Relaxed structures: Hf2ZnGa

In Hf2ZnGa, every Zn atom was replaced by Cu or In. Each began in the structure of Hf2ZnGa, and the atoms and the lattice relaxed within its symmetry.

Hf2ZnGa (Amm2), relaxed in PBEsol (our DFT code):
{"group": "Amm2", "cell": {"a": 4.035, "b": 3.336, "c": 10.605}, "sites": [["Ga", "2b", 0.5, 0, 0.5965], ["Hf", "2a", 0, 0, 0.0031], ["Hf", "2b", 0.5, 0, 0.3287], ["Zn", "2a", 0, 0, 0.7377]]}

Hf2ZnGa (Amm2), relaxed in N12 (VASP):
{"group": "Amm2", "cell": {"a": 4.002, "b": 3.354, "c": 10.649}, "sites": [["Ga", "2b", 0.5, 0, 0.5965], ["Hf", "2a", 0, 0, 0.0031], ["Hf", "2b", 0.5, 0, 0.3291], ["Zn", "2a", 0, 0, 0.7374]]}

Hf2CuGa (Amm2), unstable to distortion according to a learned potential, relaxed in PBEsol (our DFT code):
{"group": "Amm2", "cell": {"a": 4.006, "b": 3.326, "c": 10.399}, "sites": [["Cu", "2a", 0, 0, 0.7375], ["Ga", "2b", 0.5, 0, 0.5968], ["Hf", "2a", 0, 0, 0.0069], ["Hf", "2b", 0.5, 0, 0.3249]]}

Hf2CuGa (Amm2), unstable to distortion according to a learned potential, relaxed in N12 (VASP):
{"group": "Amm2", "cell": {"a": 3.976, "b": 3.346, "c": 10.438}, "sites": [["Cu", "2a", 0, 0, 0.7375], ["Ga", "2b", 0.5, 0, 0.5969], ["Hf", "2a", 0, 0, 0.0063], ["Hf", "2b", 0.5, 0, 0.3253]]}

Hf2InGa (Amm2), relaxed in PBEsol (our DFT code):
{"group": "Amm2", "cell": {"a": 4.231, "b": 3.314, "c": 11.259}, "sites": [["Ga", "2b", 0.5, 0, 0.5878], ["Hf", "2a", 0, 0, 0.0002], ["Hf", "2b", 0.5, 0, 0.342], ["In", "2a", 0, 0, 0.7361]]}

Hf2InGa (Amm2), relaxed in N12 (VASP):
{"group": "Amm2", "cell": {"a": 4.223, "b": 3.31, "c": 11.295}, "sites": [["Ga", "2b", 0.5, 0, 0.588], ["Hf", "2a", 0, 0, 0.9996], ["Hf", "2b", 0.5, 0, 0.3427], ["In", "2a", 0, 0, 0.7357]]}
